Pb2Cd3SeTe4 (Cm)

The starting structure is that of CdTe (F-43m), with 2/5 of the Cd replaced by Pb and 1/5 of the Te replaced by Se in one ordered arrangement.

r2SCAN: meta-GGA DFT (VASP), gave the structure
G0W0@r2SCAN: many-body GW (VASP), at the r2SCAN geometry
PBEsol: plane-wave DFT (GPAW), relaxed for itself

Computing times, on virtual CPUs of a shared Intel Xeon server
Method | k-points | One run
r2SCAN (VASP) | 5×5×5 | not given
r2SCAN (GPAW) | 5×5×5 | 16 min on 8 CPUs
PBEsol (GPAW) | 5×5×5 | 4.1 min on 8 CPUs
GLLB-SC (GPAW) | 5×5×5 | 17 min on 2 CPUs
v2-sregTM (VASP) | 5×5×5 | not given
M06-SX (VASP) | 3×3×3 | not given
HSE06 (VASP) | 3×3×3 | not given
G0W0@r2SCAN (VASP) | 3×3×3 | not given
evGW0@r2SCAN (VASP) | 2×2×2 | not given
One run is the wall time to compute the 10-atom cell from scratch, at fixed geometry with those k-points, plus any analysis of its bands, orbitals and charges, which differs between methods.

A machine-learned potential finds that this structure, once disturbed, distorts and gains at least 13 meV per atom. The G0W0@r2SCAN k-mesh misses a band edge, which was reached by a step of 0.35 eV along the r2SCAN bands. Spin-orbit coupling is left out of the properties listed below, though the crystal holds Pb and Te.

The crystal is monoclinic (Cm). Its primitive cell in extended XYZ format, in Å:
10
Lattice="0 -4.5887 0 -8.1374 2.2944 -0.1955 -2.456 2.2944 -10.0583" pbc="T T T"
Se -6.337 0 -7.008
Cd -7.108 0 -4.497
Cd -7.184 2.294 -8.063
Cd -3.591 -2.294 -2.055
Te -1.846 -2.294 -4.314
Te -10.028 2.294 -8.452
Te -6.255 -2.294 -3.06
Te -3.206 0 -0.451
Pb -0.08 0 -0.172
Pb -3.456 0 -5.606

Method | Band gap (eV) | Formation energy (eV/atom) | Volume per atom (Å³) | Harmonic-mean electron mass (m_e)
r2SCAN | 1.47 | −0.467 | 37.34 | 0.624
G0W0@r2SCAN | 1.71 | n/a | n/a | n/a
PBEsol | 1.07 | −0.283 | 35.41 | 0.597

In r2SCAN the gap is indirect; the valence edge is mainly Te p. The self-consistent evGW0@r2SCAN in the program VASP gives a band gap of 1.70 eV. GLLB-SC in the program GPAW disagrees on the band gap, giving 2.21 eV.

At 0 K, the machine-learned potential PET-MAD-S 1.6 finds it unstable against strain.